Crystal record: Sc2YN3 (I4/mmm)

Sc2YN3 was derived from Sc2InN3 (I4/mmm; itself made from ScN by substitution) by replacing In by Y.

Method
We optimised the atoms and lattice with plane-wave LDA in VASP, keeping the symmetry. For comparison we relaxed it with the machine-learned potential PET-OMat-S.

Computing times, on virtual CPUs of a shared server
Method | k-points | One run
LDA (VASP) | 12×12×12 | 3.3 min on 1 CPU
PET-OMat-S | n/a | under 1 s on 1 CPU
One run is the wall time to compute the 6-atom cell from scratch, at fixed geometry with those k-points, plus any analysis of its bands, orbitals and charges, which differs between methods.

The density of states is a broadened average over interpolated bands, and can be 20% or more from the value at the Fermi level itself. LDA: This metal's phonons change too much with the k-mesh or smearing to give.

Structure
The crystal is tetragonal (I4/mmm). Its primitive cell in POSCAR format:
Sc2YN3
1.0
0 -3.2483 0
-3.2483 0 0
1.6241 -1.6241 -6.8441
N Sc Y
3 2 1
Direct
0.6723 0.3277 0.6555
0 0 0
0.3277 0.6723 0.3445
0.8292 0.1708 0.3416
0.1708 0.8292 0.6584
0.5 0.5 0

Stability
At 0 K, LDA finds no imaginary vibration at the zone centre.

Properties
Property | LDA | PET-OMat-S
Formation energy (eV/atom) | −2.177 | −1.848
Volume per atom (Å³) | 12.04 | 12.69
Bulk modulus (GPa) | n/a | 174
Density of states at E_F (states/eV per atom) | 0.03 | n/a

It has no band gap in LDA, and the states at the Fermi level are mainly N p and Sc d.